Relaxed structures: Rh7Ga

In Rh7Ga, every Rh atom was replaced by Ir, Pt or Au. Each began in the structure of Rh7Ga, and the atoms and the lattice relaxed within its symmetry.

Pt7Ga (Fm-3m), relaxed in r2SCAN:
{"group": "Fm-3m", "cell": {"a": 7.853}, "sites": [["Ga", "4b", 0, 0, 0.5], ["Pt", "4a", 0, 0, 0], ["Pt", "24d", 0, 0.25, 0.25]]}

Pt7Ga (Fm-3m), relaxed in r2SCAN+SOC:
{"group": "Fm-3m", "cell": {"a": 7.853}, "sites": [["Ga", "4b", 0, 0, 0.5], ["Pt", "4a", 0, 0, 0], ["Pt", "24d", 0, 0.25, 0.25]]}

Au7Ga (Fm-3m), unstable to distortion according to a learned potential, relaxed in PBEsol:
{"group": "Fm-3m", "cell": {"a": 8.149}, "sites": [["Au", "4a", 0, 0, 0], ["Au", "24d", 0, 0.25, 0.25], ["Ga", "4b", 0, 0, 0.5]]}

Au7Ga (Fm-3m), unstable to distortion according to a learned potential, relaxed in r2SCAN+SOC:
{"group": "Fm-3m", "cell": {"a": 8.198}, "sites": [["Au", "4a", 0, 0, 0], ["Au", "24d", 0, 0.25, 0.25], ["Ga", "4b", 0, 0, 0.5]]}

Pt7Ga (Fm-3m), held on the lattice of Rh7Ga, relaxed in r2SCAN:
{"group": "Fm-3m", "cell": {"a": 7.598}, "sites": [["Ga", "4b", 0, 0, 0.5], ["Pt", "4a", 0, 0, 0], ["Pt", "24d", 0, 0.25, 0.25]]}

Pt7Ga (Fm-3m), held on the lattice of Rh7Ga, relaxed in PBEsol:
{"group": "Fm-3m", "cell": {"a": 7.562}, "sites": [["Ga", "4b", 0, 0, 0.5], ["Pt", "4a", 0, 0, 0], ["Pt", "24d", 0, 0.25, 0.25]]}

Pt7Ga (Fm-3m), held on the lattice of Rh7Ga, relaxed in r2SCAN+SOC:
{"group": "Fm-3m", "cell": {"a": 7.599}, "sites": [["Ga", "4b", 0, 0, 0.5], ["Pt", "4a", 0, 0, 0], ["Pt", "24d", 0, 0.25, 0.25]]}
